Relaxed structures: LaPdIn

One point defect at a time was put into LaPdIn: Pd vacancy (next to 6 In and 3 La); La vacancy; Pd-on-La antisite. The perfect cell has 27 atoms. Its lattice was held, and the atoms relaxed.

LaPdIn (P31m), relaxed in r2SCAN:
{"group": "P31m", "cell": {"a": 7.701, "c": 4.237}, "sites": [["In", "3c", 0, 0.7567, 0.5002], ["La", "3c", 0, 0.4154, 0.9999], ["Pd", "1a", 0, 0, 0.0002], ["Pd", "2b", "1/3", "2/3", 0.4997]]}

LaPdIn (P31m), relaxed in PBEsol:
{"group": "P31m", "cell": {"a": 7.583, "c": 4.209}, "sites": [["In", "3c", 0, 0.7552, 0.5002], ["La", "3c", 0, 0.4153, 0.9999], ["Pd", "1a", 0, 0, 0.0002], ["Pd", "2b", "1/3", "2/3", 0.4997]]}

A neutral Pd vacancy (next to 6 In and 3 La) in LaPdIn (P31m), 27-atom cell, relaxed in r2SCAN:
{"group": "R3m", "cell": {"a": 13.338, "c": 12.712}, "sites": [["In", "9b", 0.0802, 0.1604, 0.8388], ["In", "9b", 0.0803, 0.1606, 0.1613], ["In", "9b", 0.0804, 0.1608, 0.5003], ["La", "9b", 0.1934, 0.3868, 0.6655], ["La", "9b", 0.1957, 0.3914, 0.3357], ["La", "9b", 0.1961, 0.3922, 0.9986], ["Pd", "3a", 0, 0, 0.331], ["Pd", "3a", 0, 0, 0.6695], ["Pd", "18c", 0.002, 0.3345, 0.1665]]}

A neutral Pd vacancy (next to 6 In and 3 La) in LaPdIn (P31m), 27-atom cell, relaxed in PBEsol:
{"group": "R3m", "cell": {"a": 13.134, "c": 12.627}, "sites": [["In", "9b", 0.0805, 0.161, 0.8402], ["In", "9b", 0.0805, 0.1611, 0.5002], ["In", "9b", 0.0808, 0.1617, 0.1599], ["La", "9b", 0.1925, 0.385, 0.666], ["La", "9b", 0.1956, 0.3912, 0.3356], ["La", "9b", 0.1964, 0.3929, 0.9983], ["Pd", "3a", 0, 0, 0.3298], ["Pd", "3a", 0, 0, 0.6705], ["Pd", "18c", 0.0017, 0.3344, 0.1665]]}

A neutral La vacancy in LaPdIn (P31m), 27-atom cell, relaxed in r2SCAN:
26
Lattice="-3.8505 -6.6692 4.2372 7.7009 0 4.2372 -3.8505 6.6692 4.2372" pbc="T T T"
In -0.984 1.705 2.037
In -0.926 -1.602 2.101
In 1.85 0.001 2.101
La -2.31 -3.89 4.224
La 1.585 -2.745 4.216
Pd 0.005 -0.008 4.249
La 4.523 0.055 4.224
La -2.242 3.884 4.223
La -3.188 -0.065 4.253
La 1.65 2.729 4.253
Pd -0.056 -4.482 6.284
Pd 3.91 -2.192 6.284
In -0.938 1.625 6.33
Pd -3.854 2.215 6.346
Pd 0.009 4.445 6.346
Pd -3.753 -2.24 6.445
In -0.842 -1.653 6.442
In 1.853 -0.097 6.442
Pd 3.816 2.13 6.445
In 2.811 -4.87 6.475
La -3.203 0.006 8.481
Pd -0.052 0.091 8.5
La 1.596 2.777 8.481
In -0.847 -1.652 10.526
In 1.854 -0.092 10.526
Pd -0.015 0.025 12.666

A neutral La vacancy in LaPdIn (P31m), 27-atom cell, relaxed in PBEsol:
26
Lattice="-3.7916 -6.5672 4.209 7.5832 0 4.209 -3.7916 6.5672 4.209" pbc="T T T"
In -0.984 1.704 1.997
In -0.909 -1.589 2.081
In 1.831 -0.007 2.081
La -2.259 -3.828 4.194
La 1.564 -2.71 4.186
La -3.127 -0.068 4.224
Pd 0 0 4.211
La 4.445 0.042 4.194
La 1.622 2.675 4.224
La -2.206 3.821 4.194
Pd -0.064 -4.413 6.249
Pd 3.854 -2.151 6.249
In -0.931 1.612 6.285
Pd -3.798 2.178 6.299
Pd 0.013 4.378 6.299
Pd -3.683 -2.197 6.399
In -0.826 -1.634 6.404
In 1.828 -0.101 6.404
Pd 3.744 2.091 6.399
In 2.759 -4.779 6.453
La -3.149 0.008 8.427
La 1.568 2.731 8.427
Pd -0.066 0.114 8.459
In -0.843 -1.643 10.459
In 1.844 -0.091 10.459
Pd -0.01 0.017 12.58

A neutral Pd-on-La antisite in LaPdIn (P31m), 27-atom cell, relaxed in r2SCAN:
27
Lattice="-3.8505 -6.6692 4.2372 7.7009 0 4.2372 -3.8505 6.6692 4.2372" pbc="T T T"
In -1.003 1.737 1.884
In -0.885 -1.613 2.073
In 1.839 -0.04 2.073
La -2.241 -3.939 4.183
La 1.601 -2.774 4.233
La 4.532 -0.029 4.183
La -2.212 3.831 4.184
La -3.11 -0.105 4.261
Pd 0.044 -0.076 4.28
La 1.646 2.64 4.261
In -0.934 1.618 6.342
Pd -3.854 2.169 6.322
Pd 0.049 4.422 6.322
Pd -0.066 -4.47 6.388
Pd -3.711 -2.293 6.393
Pd 3.904 -2.178 6.388
Pd 3.841 2.067 6.393
In -0.828 -1.66 6.524
In 1.852 -0.113 6.524
In 2.719 -4.709 6.685
Pd 1.285 -2.226 8.33
La -3.213 0.012 8.513
La 1.596 2.788 8.513
Pd -0.156 0.27 8.621
In -0.771 -1.76 10.457
In 1.91 -0.212 10.457
Pd 0.015 -0.025 12.581

A neutral Pd-on-La antisite in LaPdIn (P31m), 27-atom cell, relaxed in PBEsol:
27
Lattice="-3.7916 -6.5672 4.209 7.5832 0 4.209 -3.7916 6.5672 4.209" pbc="T T T"
In -1 1.732 1.852
In -0.875 -1.601 2.071
In 1.824 -0.043 2.071
La -2.181 3.777 4.147
La -2.197 -3.874 4.165
La 1.582 -2.74 4.224
La -3.067 -0.096 4.23
La 4.453 -0.034 4.165
La 1.617 2.608 4.23
Pd 0.034 -0.06 4.25
Pd -3.668 -2.24 6.327
In -0.933 1.616 6.292
Pd -3.798 2.139 6.278
Pd 3.774 2.057 6.327
Pd 0.046 4.359 6.278
Pd -0.061 -4.4 6.36
Pd 3.841 -2.148 6.36
In -0.82 -1.643 6.481
In 1.833 -0.111 6.481
In 2.7 -4.677 6.627
Pd 1.304 -2.259 8.304
La -3.17 0.015 8.448
La 1.572 2.753 8.448
Pd -0.142 0.246 8.533
In -0.784 -1.719 10.392
In 1.881 -0.181 10.392
Pd 0.026 -0.044 12.523
